Tetragonal CaCoPdGe2 from first principles

The starting structure is a calculated one from the Alexandria database (agm005016993).

Structure relaxed by r2SCAN in our DFT code. Relaxed separately: the hybrid HSE06 (our DFT code), PBEsol (our DFT code) and the machine-learned potential PET-OMat-S.

Computing times, on virtual CPUs of a shared AMD EPYC server
Method | k-points | One run
r2SCAN (our DFT code) | 10×10×10 | 2.3 min on 1 CPU
PBEsol (our DFT code) | 10×10×10 | 84 s on 1 CPU
SCAN+rVV10 (VASP) | 10×10×10 | not given
r2SCAN (our DFT code, second run) | 10×10×10 | 75 s on 1 CPU
HSE06 (our DFT code) | 8×8×8 | 71 s on 8 CPUs
PET-OMat-S | n/a | under 1 s on 1 CPU
One run is the wall time to compute the 5-atom cell from scratch, at fixed geometry with those k-points, plus any analysis of its bands, orbitals and charges, which differs between methods.

r2SCAN tends to overstate a metal's moments. HSE06 tends to make a metal's bands too wide and its moments too large, so a GGA is often nearer to measurement. The density of states is a broadened average over interpolated bands, and can be 20% or more from the value at the Fermi level itself. Bulk CaCoPdGe2 was computed with parallel spins. At its relaxed geometry under PBEsol, the lower of two antiparallel starts ends within 15 meV per magnetic atom, so the true order is left open. That test may not hold for r2SCAN, which finds much larger moments.

The crystal is tetragonal, I-4m2 (No. 119), with a = 4.160 Å, c = 10.169 Å. Its sites are Ca 2a (0, 0, 0); Co 2c (0, 1/2, 1/4); Ge 4e (0, 0, 0.3731); Pd 2d (1/2, 0, 1/4).

At 0 K, PBEsol finds no imaginary vibration at the zone centre.

Formation energy (eV/atom): r2SCAN gives −0.546, HSE06 gives −0.623, PBEsol gives −0.581, PET-OMat-S gives −0.540
Spin moment per atom (μB): r2SCAN gives 0.22, HSE06 gives 0.34, PBEsol gives 0.14
Volume per atom (Å³): r2SCAN gives 17.60, HSE06 gives 18.29, PBEsol gives 17.05, PET-OMat-S gives 17.94
Bulk modulus (GPa): r2SCAN gives 94, HSE06 gives 88, PBEsol gives 98, PET-OMat-S gives 83
Density of states at E_F (states/eV per atom): r2SCAN gives 0.46, HSE06 gives 0.34, PBEsol gives 0.60
Shear modulus (GPa): r2SCAN gives 48, HSE06 gives 41, PBEsol gives 45, PET-OMat-S gives 35

It has no band gap in r2SCAN. It has none in HSE06 either.